Computed properties of SrZnSn2 (Cmcm)

This crystal was built from SrAuSn2 (Cmcm) by replacing Au by Zn.

VASP relaxed the cell in r2SCAN, with PBE PAW potentials (Zn, Sr_sv, Sn_d), a 450 eV cutoff, Gaussian smearing of 0.1 eV. A copy was also relaxed with PBEsol (VASP) and the machine-learned potential PET-MAD-S 1.6.

Computing times, on virtual CPUs of a shared AMD EPYC server
Method | k-points | One run
r2SCAN (VASP) | 9×9×9 | 2.9 min on 16 CPUs
PBEsol (VASP) | 9×9×9 | 3.6 min on 4 CPUs
MS-PBEl (VASP) | 9×9×9 | 5.8 min on 8 CPUs
PET-MAD-S 1.6 | n/a | under 1 s on 1 CPU
One run is the wall time to compute the 8-atom cell from scratch, at fixed geometry with those k-points, plus any analysis of its bands, orbitals and charges, which differs between methods.

A machine-learned potential finds that this structure, once disturbed, distorts and gains at least 12 meV per atom. The density of states is a broadened average over interpolated bands, and can be 20% or more from the value at the Fermi level itself.

data_SrZnSn2
_symmetry_space_group_name_H-M 'Cmcm'
_symmetry_Int_Tables_number 63
_cell_length_a 4.816
_cell_length_b 19.216
_cell_length_c 4.741
_cell_angle_alpha 90
_cell_angle_beta 90
_cell_angle_gamma 90
loop_
_atom_site_label
_atom_site_fract_x
_atom_site_fract_y
_atom_site_fract_z
Sr1 0 0.1034 0.25
Sn1 0 0.4597 0.25
Sn2 0 0.25 0.75
Zn1 0 0.3243 0.25

At 0 K, PET-MAD-S 1.6 finds it unstable, with imaginary vibration at the zone centre (down to 33i cm⁻¹).

Property | Method and value
Formation energy (eV/atom) | r2SCAN gives −0.451, PBEsol gives −0.438, PET-MAD-S 1.6 gives −0.462
Volume per atom (Å³) | r2SCAN gives 27.42, PBEsol gives 26.63, PET-MAD-S 1.6 gives 27.41
Density of states at E_F (states/eV per atom) | r2SCAN gives 0.26, PBEsol gives 0.27

It has no band gap in r2SCAN.